Relaxed structures: SnSi2

A uniaxial stress strained SnSi2 along [010]. Positive strain is tensile. The atoms and the rest of the lattice relaxed, so that the only stress is the imposed one.

SnSi2 (Pmna), relaxed in r2SCAN (VASP):
{"group": "Pmna", "cell": {"a": 4.036, "b": 12.552, "c": 5.716}, "sites": [["Si", "4h", 0, 0.2832, 0.363], ["Si", "4h", 0, 0.4263, 0.6326], ["Sn", "4h", 0, 0.1043, 0.5872]]}

SnSi2 (Pmna), relaxed in PBEsol (VASP):
{"group": "Pmna", "cell": {"a": 4.019, "b": 12.531, "c": 5.694}, "sites": [["Si", "4h", 0, 0.2841, 0.363], ["Si", "4h", 0, 0.4268, 0.6337], ["Sn", "4h", 0, 0.1045, 0.585]]}

SnSi2 (Pmna), +1% uniaxial strain along [010], relaxed in r2SCAN (VASP):
{"group": "Pmna", "cell": {"a": 4.026, "b": 12.674, "c": 5.697}, "sites": [["Si", "4h", 0, 0.2831, 0.364], ["Si", "4h", 0, 0.4263, 0.6318], ["Sn", "4h", 0, 0.1042, 0.5856]]}

SnSi2 (Pmna), +1% uniaxial strain along [010], relaxed in PBEsol (VASP):
{"group": "Pmna", "cell": {"a": 4.006, "b": 12.657, "c": 5.671}, "sites": [["Si", "4h", 0, 0.2841, 0.3641], ["Si", "4h", 0, 0.4269, 0.6328], ["Sn", "4h", 0, 0.1045, 0.5829]]}

SnSi2 (Pmna), +2% uniaxial strain along [010], relaxed in r2SCAN (VASP):
{"group": "Pmna", "cell": {"a": 4.017, "b": 12.799, "c": 5.675}, "sites": [["Si", "4h", 0, 0.283, 0.365], ["Si", "4h", 0, 0.4264, 0.631], ["Sn", "4h", 0, 0.1041, 0.5842]]}

SnSi2 (Pmna), +2% uniaxial strain along [010], relaxed in PBEsol (VASP):
{"group": "Pmna", "cell": {"a": 3.985, "b": 12.782, "c": 5.651}, "sites": [["Si", "4h", 0, 0.2843, 0.3654], ["Si", "4h", 0, 0.427, 0.6318], ["Sn", "4h", 0, 0.1045, 0.5801]]}

SnSi2 (Pmna), +3% uniaxial strain along [010], relaxed in r2SCAN (VASP):
{"group": "Pmna", "cell": {"a": 4.007, "b": 12.924, "c": 5.653}, "sites": [["Si", "4h", 0, 0.2831, 0.3659], ["Si", "4h", 0, 0.4265, 0.6302], ["Sn", "4h", 0, 0.1041, 0.5824]]}

SnSi2 (Pmna), +3% uniaxial strain along [010], relaxed in PBEsol (VASP):
{"group": "Pmna", "cell": {"a": 3.934, "b": 12.907, "c": 5.635}, "sites": [["Si", "4h", 0, 0.2852, 0.3673], ["Si", "4h", 0, 0.4274, 0.6305], ["Sn", "4h", 0, 0.1049, 0.5741]]}

SnSi2 (Pmna), +3% uniaxial strain along [010], other dimensions held, relaxed in r2SCAN (VASP):
{"group": "Pmna", "cell": {"a": 4.037, "b": 12.924, "c": 5.718}, "sites": [["Si", "4h", 0, 0.2829, 0.3654], ["Si", "4h", 0, 0.4263, 0.6303], ["Sn", "4h", 0, 0.104, 0.5847]]}

SnSi2 (Pmna), +3% uniaxial strain along [010], other dimensions held, relaxed in PBEsol (VASP):
{"group": "Pmna", "cell": {"a": 4.019, "b": 12.907, "c": 5.694}, "sites": [["Si", "4h", 0, 0.2839, 0.3655], ["Si", "4h", 0, 0.4269, 0.6312], ["Sn", "4h", 0, 0.1044, 0.5814]]}
